Relaxed structures: AuGaTe2

In AuGaTe2, every Ga atom was replaced by Al or In. Each began in the structure of AuGaTe2, and the atoms and the lattice relaxed within its symmetry.

AuGaTe2 (I-42d), relaxed in vdW-DF2 (VASP):
{"group": "I-42d", "cell": {"a": 6.56, "c": 12.861}, "sites": [["Au", "4a", 0, 0, 0], ["Ga", "4b", 0, 0, 0.5], ["Te", "8d", 0.2397, 0.75, 0.625]]}

AuAlTe2 (I-42d), relaxed in LDA (GPAW):
{"group": "I-42d", "cell": {"a": 6.145, "c": 12.141}, "sites": [["Al", "4b", 0, 0, 0.5], ["Au", "4a", 0, 0, 0], ["Te", "8d", 0.2413, 0.75, 0.625]]}

AuAlTe2 (I-42d), relaxed in vdW-DF2 (VASP):
{"group": "I-42d", "cell": {"a": 6.542, "c": 12.611}, "sites": [["Al", "4b", 0, 0, 0.5], ["Au", "4a", 0, 0, 0], ["Te", "8d", 0.2303, 0.75, 0.625]]}

AuAlTe2 (I-42d), relaxed in r2SCAN+SOC (our DFT code):
{"group": "I-42d", "cell": {"a": 6.247, "c": 12.255}, "sites": [["Al", "4b", 0, 0, 0.5], ["Au", "4a", 0, 0, 0], ["Te", "8d", 0.2381, 0.75, 0.625]]}

AuAlTe2 (I-42d), relaxed in optB88-vdW (CP2K):
{"group": "I-42d", "cell": {"a": 6.357, "c": 12.341}, "sites": [["Al", "4b", 0, 0, 0.5], ["Au", "4a", 0, 0, 0], ["Te", "8d", 0.2343, 0.75, 0.625]]}

AuInTe2 (I-42d), relaxed in LDA (GPAW):
{"group": "I-42d", "cell": {"a": 6.309, "c": 12.639}, "sites": [["Au", "4a", 0, 0, 0], ["In", "4b", 0, 0, 0.5], ["Te", "8d", 0.2353, 0.75, 0.125]]}

AuInTe2 (I-42d), relaxed in vdW-DF2 (VASP):
{"group": "I-42d", "cell": {"a": 6.73, "c": 13.478}, "sites": [["Au", "4a", 0, 0, 0], ["In", "4b", 0, 0, 0.5], ["Te", "8d", 0.2387, 0.75, 0.125]]}

AuInTe2 (I-42d), relaxed in r2SCAN+SOC (our DFT code):
{"group": "I-42d", "cell": {"a": 6.425, "c": 12.876}, "sites": [["Au", "4a", 0, 0, 0], ["In", "4b", 0, 0, 0.5], ["Te", "8d", 0.2358, 0.75, 0.125]]}

AuAlTe2 (I-42d), held on the lattice of AuGaTe2, relaxed in r2SCAN (our DFT code):
{"group": "I-42d", "cell": {"a": 6.261, "c": 12.278}, "sites": [["Al", "4b", 0, 0, 0.5], ["Au", "4a", 0, 0, 0], ["Te", "8d", 0.2366, 0.75, 0.625]]}

AuAlTe2 (I-42d), held on the lattice of AuGaTe2, relaxed in PBEsol (our DFT code):
{"group": "I-42d", "cell": {"a": 6.207, "c": 12.255}, "sites": [["Al", "4b", 0, 0, 0.5], ["Au", "4a", 0, 0, 0], ["Te", "8d", 0.2407, 0.75, 0.625]]}

AuAlTe2 (I-42d), held on the lattice of AuGaTe2, relaxed in LDA (GPAW):
{"group": "I-42d", "cell": {"a": 6.14, "c": 12.142}, "sites": [["Al", "4b", 0, 0, 0.5], ["Au", "4a", 0, 0, 0], ["Te", "8d", 0.2413, 0.75, 0.625]]}

AuAlTe2 (I-42d), held on the lattice of AuGaTe2, relaxed in vdW-DF2 (VASP):
{"group": "I-42d", "cell": {"a": 6.56, "c": 12.861}, "sites": [["Al", "4b", 0, 0, 0.5], ["Au", "4a", 0, 0, 0], ["Te", "8d", 0.2305, 0.75, 0.625]]}

AuAlTe2 (I-42d), held on the lattice of AuGaTe2, relaxed in r2SCAN+SOC (our DFT code):
{"group": "I-42d", "cell": {"a": 6.244, "c": 12.298}, "sites": [["Al", "4b", 0, 0, 0.5], ["Au", "4a", 0, 0, 0], ["Te", "8d", 0.2382, 0.75, 0.625]]}

AuAlTe2 (I-42d), held on the lattice of AuGaTe2, relaxed in HSE06 (VASP):
{"group": "I-42d", "cell": {"a": 6.247, "c": 12.276}, "sites": [["Al", "4b", 0, 0, 0.5], ["Au", "4a", 0, 0, 0], ["Te", "8d", 0.2359, 0.75, 0.625]]}

AuAlTe2 (I-42d), held on the lattice of AuGaTe2, relaxed in optB88-vdW (CP2K):
{"group": "I-42d", "cell": {"a": 6.366, "c": 12.532}, "sites": [["Al", "4b", 0, 0, 0.5], ["Au", "4a", 0, 0, 0], ["Te", "8d", 0.2347, 0.75, 0.625]]}
